Computed properties of HfZrTiSnO8 (P2)

HfZrTiSnO8 was modelled from HfTi3O8 (C222; itself made from TiO2 by substitution) by replacing 33.3% of the Ti by Zr in an ordered pattern, then making a 1 + 1 superlattice of Ti and Sn (001) planes (on the ordered crystal's own axes).

How was it computed?
PBEsol: plane-wave DFT (VASP), gave the structure
HSEsol: hybrid DFT (VASP), at the PBEsol geometry
SevenNet-l3i5+D3(BJ): machine-learned potential, relaxed for itself

Computing times, on virtual CPUs of a shared server
Method | k-points | One run
PBEsol (VASP) | 5×4×5 | 5.3 min on 2 CPUs
HSEsol (VASP) | 3×3×3 | 16 min on 8 CPUs
SevenNet-l3i5+D3(BJ) | n/a | under 1 s on 1 CPU
One run is the wall time to compute the 12-atom cell from scratch, at fixed geometry with those k-points, plus any analysis of its bands, orbitals and charges, which differs between methods.

Where are the atoms?
data_HfZrTiSnO8
_symmetry_space_group_name_H-M 'P2'
_symmetry_Int_Tables_number 3
_cell_length_a 5.54
_cell_length_b 5.546
_cell_length_c 5.887
_cell_angle_alpha 90
_cell_angle_beta 117.83
_cell_angle_gamma 90
loop_
_atom_site_label
_atom_site_fract_x
_atom_site_fract_y
_atom_site_fract_z
O1 0.8004 0.7492 0.1029
O2 0.2144 0.0078 0.4144
O3 0.3073 0.252 0.1134
O4 0.3015 0.4912 0.5894
Zr1 0 0.007 0
Sn1 0 0.7481 0.5
Ti1 0.5 0.249 0.5
Hf1 0.5 0.4955 0

What is known of its stability?
At 0 K, SevenNet-l3i5+D3(BJ) finds no imaginary vibration at the zone centre.

What does the calculation predict?
Property | PBEsol | HSEsol | SevenNet-l3i5+D3(BJ)
Band gap (eV) | 3.22 | 4.89 | n/a
Formation energy (eV/atom) | −2.984 | n/a | −2.886
Volume per atom (Å³) | 13.33 | n/a | 13.55
Bulk modulus (GPa) | n/a | n/a | 174

In PBEsol the gap is nearly direct; the valence edge is mainly O p; the conduction edge is mainly Ti d. TASK in the program GPAW has no result, as it didn't converge within the allowed steps.

What has been measured?
A sample of this composition has been made, with a cell that fits Pbcn (Aamlid et al., 2023).